Relaxed structures: YFe6Ga6

One point defect at a time was put into YFe6Ga6: Fe vacancy (site 1 of 2); Y-on-Fe antisite (site 1 of 2); Ga vacancy (site 3 of 3). The perfect cell has 26 atoms. Its lattice was held, and the atoms relaxed.

A neutral Fe vacancy (site 1 of 2) in YFe6Ga6 (Immm), 26-atom cell, spin-polarized, relaxed in PBEsol:
25
Lattice="2.4767 4.179 -4.2623 2.4767 4.179 4.2623 7.4302 -4.179 4.2623" pbc="T T T"
Y 4.957 0.02 0
Fe 7.436 1.982 0
Fe 2.469 2.065 0
Ga 4.945 2.804 0
Ga 4.912 5.577 0
Ga 7.427 4.17 1.322
Ga 2.476 -0.003 1.569
Ga 7.433 -0.024 1.609
Fe 3.716 2.079 2.14
Fe 6.188 2.09 2.138
Fe 8.69 2.082 2.101
Fe 6.192 6.258 2.122
Fe 6.214 -2.097 2.161
Fe 8.649 -2.111 2.158
Ga 4.953 4.176 2.693
Ga 9.909 4.155 2.653
Ga 4.95 -0.009 2.94
Ga 9.908 0.032 2.94
Y 7.428 -4.165 4.262
Ga 7.434 -1.362 4.262
Ga 7.478 1.409 4.262
Fe 4.952 2.144 4.262
Ga 9.908 0.032 5.584
Fe 8.649 -2.111 6.366
Fe 6.188 2.09 6.387

A neutral Fe vacancy (site 1 of 2) in YFe6Ga6 (Immm), 26-atom cell, spin-polarized, relaxed in r2SCAN (doubtful):
25
Lattice="2.5066 4.2767 -4.3105 2.5066 4.2767 4.3105 7.5199 -4.2767 4.3105" pbc="T T T"
Fe 3.758 6.4 -2.154
Fe 7.528 2.048 0
Fe 2.497 2.098 0
Ga 5.009 2.834 0
Ga 5.005 5.676 0
Ga 7.509 4.279 1.326
Ga 2.508 0 1.601
Ga 7.523 0.005 1.718
Fe 6.259 6.417 2.138
Fe 3.752 2.14 2.172
Fe 8.776 2.14 2.162
Fe 6.27 2.153 2.175
Fe 3.758 6.4 2.154
Ga 10.03 4.282 2.592
Ga 5.015 4.277 2.709
Ga 5.003 0.002 2.985
Ga 10.039 0.03 2.996
Ga 7.525 -1.42 4.31
Ga 7.522 1.393 4.31
Fe 5.005 2.216 4.31
Y 7.564 4.259 4.31
Y 12.499 4.275 4.31
Ga 10.039 0.03 5.625
Fe 6.27 2.153 6.446
Fe 8.776 2.14 6.459

A neutral Y-on-Fe antisite (site 1 of 2) in YFe6Ga6 (Immm), 26-atom cell, spin-polarized, relaxed in PBEsol:
26
Lattice="2.4767 4.179 -4.2623 2.4767 4.179 4.2623 7.4302 -4.179 4.2623" pbc="T T T"
Fe 1.269 2.037 -2.051
Fe 6.157 2.124 -2.123
Ga 2.554 4.067 -1.375
Y 4.947 0.077 0
Fe 7.371 1.896 0
Fe 2.538 1.985 0
Ga 4.949 2.837 0
Ga 5.088 5.525 0
Ga 7.382 4.171 1.31
Ga 2.554 4.067 1.375
Ga 2.477 -0.025 1.54
Ga 7.448 0.082 1.911
Fe 8.648 2.136 2.025
Fe 1.269 2.037 2.051
Fe 3.74 2.049 2.134
Fe 6.157 2.124 2.123
Fe 6.216 6.228 2.128
Fe 6.171 -2.043 2.238
Ga 9.925 4.261 2.351
Ga 4.953 4.154 2.722
Ga 4.905 -0.008 2.952
Y 7.435 -4.129 4.262
Ga 7.465 -1.348 4.262
Ga 7.226 1.395 4.262
Fe 4.922 2.147 4.262
Y 9.884 2.301 4.262

A neutral Y-on-Fe antisite (site 1 of 2) in YFe6Ga6 (Immm), 26-atom cell, spin-polarized, relaxed in r2SCAN (doubtful):
26
Lattice="2.5066 4.2767 -4.3105 2.5066 4.2767 4.3105 7.5199 -4.2767 4.3105" pbc="T T T"
Fe 6.233 2.169 -2.163
Fe 1.291 2.09 -2.045
Ga 2.592 4.184 -1.358
Y 5.003 0.07 0
Fe 7.466 1.938 0
Fe 2.562 2.035 0
Ga 5.023 2.88 0
Ga 5.156 5.645 0
Ga 7.458 4.277 1.314
Ga 2.592 4.184 1.358
Ga 2.505 -0.026 1.59
Ga 7.53 0.074 1.966
Fe 1.291 2.09 2.045
Fe 8.731 2.172 2.05
Fe 3.779 2.106 2.156
Fe 6.233 2.169 2.163
Fe 6.286 6.383 2.155
Fe 6.225 -2.105 2.26
Ga 10.037 4.351 2.345
Ga 5.012 4.251 2.72
Ga 4.951 0 2.997
Y 7.533 -4.245 4.31
Ga 7.521 -1.411 4.31
Ga 7.351 1.438 4.31
Fe 4.994 2.209 4.31
Y 10.028 2.393 4.31

A neutral Ga vacancy (site 3 of 3) in YFe6Ga6 (Immm), 26-atom cell, spin-polarized, relaxed in PBEsol:
25
Lattice="2.4767 4.179 -4.2623 2.4767 4.179 4.2623 7.4302 -4.179 4.2623" pbc="T T T"
Fe 1.256 2.109 -2.135
Ga 2.593 4.195 -1.323
Fe 7.429 2.032 0.006
Fe 2.478 2.066 -0.005
Ga 4.962 2.801 -0.045
Ga 4.945 5.557 -0.045
Y 0.14 -0.005 0.064
Y 4.814 0.005 0.064
Ga 7.45 4.157 1.347
Ga 7.43 0 1.543
Fe 6.181 -2.083 2.138
Fe 1.259 2.111 2.114
Fe 3.694 2.091 2.106
Fe 6.175 2.07 2.127
Fe 8.68 2.083 2.138
Fe 8.648 6.247 2.114
Fe 6.213 6.267 2.106
Ga 4.953 4.179 2.636
Ga 9.907 4.179 2.775
Ga 4.837 -0.016 2.939
Ga 7.421 -1.391 4.256
Ga 7.439 1.391 4.256
Fe 4.953 2.113 4.257
Fe 9.908 2.147 4.269
Ga 9.887 0.022 5.61

A neutral Ga vacancy (site 3 of 3) in YFe6Ga6 (Immm), 26-atom cell, spin-polarized, relaxed in r2SCAN:
25
Lattice="2.5066 4.2767 -4.3105 2.5066 4.2767 4.3105 7.5199 -4.2767 4.3105" pbc="T T T"
Fe 3.763 2.2 -2.165
Fe 3.759 6.374 -2.153
Ga 2.545 4.293 -1.321
Y 0.111 -0.016 0.042
Y 4.902 0.016 0.042
Fe 2.504 2.066 -0.032
Fe 7.523 2.081 0.004
Ga 5.013 2.889 -0.008
Ga 5.014 5.664 -0.008
Ga 7.548 4.299 1.35
Ga 7.52 0 1.587
Fe 8.776 -2.13 2.147
Fe 3.757 2.076 2.145
Fe 6.264 2.13 2.147
Fe 3.761 -2.097 2.157
Fe 8.776 2.144 2.16
Ga 5.013 4.277 2.629
Ga 10.027 4.277 2.768
Ga 4.974 -0.017 2.989
Ga 7.522 -1.43 4.312
Ga 7.517 1.43 4.312
Fe 5.016 2.21 4.278
Fe 10.024 2.196 4.314
Ga 9.998 -0.022 5.661
Fe 8.77 2.132 6.47
